Relaxed structures: Sc2Co3Al

Films of Sc2Co3Al with (10-10) faces were cut to different thicknesses. Each has the bulk's composition, and bare surfaces. Indices refer to the conventional cell of the ordered crystal (P63/mmc). The in-plane lattice was held at the bulk's, and all atoms relaxed.

Sc2Co3Al (P63/mmc), relaxed in r2SCAN:
{"group": "P6_3/mmc", "cell": {"a": 5.048, "c": 7.553}, "sites": [["Al", "2a", 0, 0, 0], ["Co", "6h", 0.1746, 0.3493, 0.75], ["Sc", "4f", "1/3", "2/3", 0.0623]]}

The (10-10) surface of Sc2Co3Al (P63/mmc), 4.3 Å film, spin-polarized, relaxed in PBEsol:
12
Lattice="5.0075 0 0 0 7.5476 0 0 0 16.0373" pbc="T T F"
Co 2.504 1.887 6.437
Sc 0 0.234 6.5
Sc 0 3.54 6.5
Co 1.101 5.661 7.832
Co 3.907 5.661 7.832
Al 2.504 0 8.019
Al 2.504 3.774 8.019
Co 1.101 1.887 8.205
Co 3.907 1.887 8.205
Sc 0 4.008 9.537
Sc 0 7.314 9.537
Co 2.504 5.661 9.6

The (10-10) surface of Sc2Co3Al (P63/mmc), 4.3 Å film, spin-polarized, relaxed in r2SCAN (doubtful):
12
Lattice="5.0479 0 0 0 7.5535 0 0 0 16.0373" pbc="T T F"
Co 2.524 1.888 6.312
Sc 0 0.225 6.47
Sc 0 3.552 6.47
Co 1.091 5.665 7.866
Co 3.957 5.665 7.866
Al 2.524 0 8.019
Al 2.524 3.777 8.019
Co 1.091 1.888 8.171
Co 3.957 1.888 8.171
Sc 0 4.001 9.568
Sc 0 7.329 9.568
Co 2.524 5.665 9.726

The (10-10) surface of Sc2Co3Al (P63/mmc), 8.7 Å film, spin-polarized, relaxed in PBEsol:
24
Lattice="5.0075 0 0 0 7.5476 0 0 0 20.374" pbc="T T F"
Sc 0 0.344 6.54
Sc 0 3.429 6.54
Co 2.504 1.887 6.608
Co 1.112 5.661 7.541
Co 3.896 5.661 7.541
Al 2.504 3.803 7.968
Al 2.504 7.518 7.968
Co 1.176 1.887 8.641
Co 3.832 1.887 8.641
Sc 0 4.231 9.504
Sc 0 7.09 9.504
Co 2.504 5.661 9.603
Co 0 1.887 10.771
Sc 2.504 0.457 10.87
Sc 2.504 3.316 10.87
Co 1.328 5.661 11.733
Co 3.679 5.661 11.733
Al 0 0.03 12.406
Al 0 3.744 12.406
Co 1.392 1.887 12.833
Co 3.615 1.887 12.833
Sc 2.504 4.118 13.834
Co 0 5.661 13.766
Sc 2.504 7.203 13.834

The (10-10) surface of Sc2Co3Al (P63/mmc), 8.7 Å film, spin-polarized, relaxed in r2SCAN (doubtful):
24
Lattice="5.0479 0 0 0 7.5535 0 0 0 20.374" pbc="T T F"
Sc 0 0.334 6.432
Sc 0 3.443 6.432
Co 2.524 1.888 6.542
Co 1.092 5.665 7.518
Co 3.956 5.665 7.518
Al 2.524 3.84 7.898
Al 2.524 7.491 7.898
Co 1.179 1.888 8.607
Co 3.869 1.888 8.607
Sc 0 4.243 9.49
Sc 0 7.088 9.49
Co 2.524 5.665 9.648
Co 0 1.888 10.726
Sc 2.524 0.466 10.884
Sc 2.524 3.311 10.884
Co 1.345 5.665 11.767
Co 3.703 5.665 11.767
Al 0 0.063 12.476
Al 0 3.714 12.476
Co 1.432 1.888 12.856
Co 3.616 1.888 12.856
Co 0 5.665 13.832
Sc 2.524 4.111 13.942
Sc 2.524 7.219 13.942

The (10-10) surface of Sc2Co3Al (P63/mmc), 13.0 Å film, spin-polarized, relaxed in PBEsol:
36
Lattice="5.0075 0 0 0 7.5476 0 0 0 24.7108" pbc="T T F"
Sc 0 0.344 6.539
Sc 0 3.43 6.539
Co 2.504 1.887 6.616
Co 1.117 5.661 7.521
Co 3.891 5.661 7.521
Al 2.504 3.796 7.975
Al 2.504 7.525 7.975
Co 1.173 1.887 8.673
Co 3.835 1.887 8.673
Sc 0 4.232 9.495
Sc 0 7.09 9.495
Co 2.504 5.661 9.58
Co 0 1.887 10.809
Sc 2.504 0.484 10.906
Sc 2.504 3.29 10.906
Co 1.313 5.661 11.633
Co 3.695 5.661 11.633
Al 0 0 12.355
Al 0 3.774 12.355
Co 1.313 1.887 13.077
Co 3.695 1.887 13.077
Sc 2.504 4.257 13.805
Sc 2.504 7.064 13.805
Co 0 5.661 13.902
Co 2.504 1.887 15.131
Sc 0 0.458 15.216
Sc 0 3.316 15.216
Co 1.173 5.661 16.038
Co 3.835 5.661 16.038
Al 2.504 0.022 16.735
Al 2.504 3.751 16.735
Co 1.117 1.887 17.189
Co 3.891 1.887 17.189
Co 2.504 5.661 18.095
Sc 0 4.118 18.172
Sc 0 7.204 18.172

The (10-10) surface of Sc2Co3Al (P63/mmc), 13.0 Å film, spin-polarized, relaxed in r2SCAN (doubtful):
36
Lattice="5.0479 0 0 0 7.5535 0 0 0 24.7108" pbc="T T F"
Sc 0 0.343 6.409
Sc 0 3.434 6.409
Co 2.524 1.888 6.523
Co 1.099 5.665 7.481
Co 3.949 5.665 7.481
Al 2.524 3.825 7.882
Al 2.524 7.506 7.882
Co 1.171 1.888 8.617
Co 3.877 1.888 8.617
Sc 0 4.231 9.452
Sc 0 7.099 9.452
Co 2.524 5.665 9.607
Co 0 1.888 10.79
Sc 2.524 0.502 10.895
Sc 2.524 3.274 10.895
Co 1.301 5.665 11.594
Co 3.747 5.665 11.594
Al 0 0 12.355
Al 0 3.777 12.355
Co 1.301 1.888 13.117
Co 3.747 1.888 13.117
Sc 2.524 4.279 13.815
Sc 2.524 7.051 13.815
Co 0 5.665 13.921
Co 2.524 1.888 15.103
Sc 0 0.454 15.259
Sc 0 3.323 15.259
Co 1.171 5.665 16.094
Co 3.877 5.665 16.094
Al 2.524 0.048 16.829
Al 2.524 3.729 16.829
Co 1.099 1.888 17.23
Co 3.949 1.888 17.23
Co 2.524 5.665 18.188
Sc 0 4.12 18.302
Sc 0 7.211 18.302
